Relaxed structures: Cs4Au2PAs

In Cs4Au2PAs, every As atom was replaced by Sb or Bi. Each began in the structure of Cs4Au2PAs, and the atoms and the lattice relaxed within its symmetry.

Cs4Au2PAs (Amm2), relaxed in rMS-RPBEl (VASP):
{"group": "Amm2", "cell": {"a": 7.208, "b": 11.327, "c": 7.767}, "sites": [["As", "2a", 0, 0, 0.4388], ["Au", "4c", 0.2574, 0, 0.6561], ["Cs", "4d", 0, 0.1699, 0.9908], ["Cs", "4e", 0.5, 0.1714, 0.3051], ["P", "2b", 0.5, 0, 0.8653]]}

Cs4Au2PAs (Amm2), relaxed in optB88-vdW (CP2K):
{"group": "Amm2", "cell": {"a": 6.819, "b": 11.06, "c": 7.754}, "sites": [["As", "2a", 0, 0, 0.4157], ["Au", "4c", 0.2569, 0, 0.6571], ["Cs", "4d", 0, 0.1715, 0.9956], ["Cs", "4e", 0.5, 0.1723, 0.3009], ["P", "2b", 0.5, 0, 0.8852]]}

Cs4Au2PSb (Amm2), relaxed in optB88-vdW (CP2K):
{"group": "Amm2", "cell": {"a": 7.101, "b": 11.369, "c": 7.799}, "sites": [["Au", "4c", 0.2752, 0, 0.6655], ["Cs", "4d", 0, 0.166, 0.976], ["Cs", "4e", 0.5, 0.1737, 0.3038], ["P", "2b", 0.5, 0, 0.8978], ["Sb", "2a", 0, 0, 0.4197]]}

Cs4Au2PBi (Amm2), relaxed in rMS-RPBEl (VASP):
{"group": "Amm2", "cell": {"a": 7.535, "b": 11.806, "c": 7.871}, "sites": [["Au", "4c", 0.2777, 0, 0.6703], ["Bi", "2a", 0, 0, 0.4377], ["Cs", "4d", 0, 0.1632, 0.9652], ["Cs", "4e", 0.5, 0.1712, 0.3089], ["P", "2b", 0.5, 0, 0.8817]]}

Cs4Au2PBi (Amm2), relaxed in optB88-vdW (CP2K):
{"group": "Amm2", "cell": {"a": 7.228, "b": 11.494, "c": 7.811}, "sites": [["Au", "4c", 0.2805, 0, 0.6702], ["Bi", "2a", 0, 0, 0.4174], ["Cs", "4d", 0, 0.1644, 0.9673], ["Cs", "4e", 0.5, 0.1741, 0.3066], ["P", "2b", 0.5, 0, 0.9025]]}
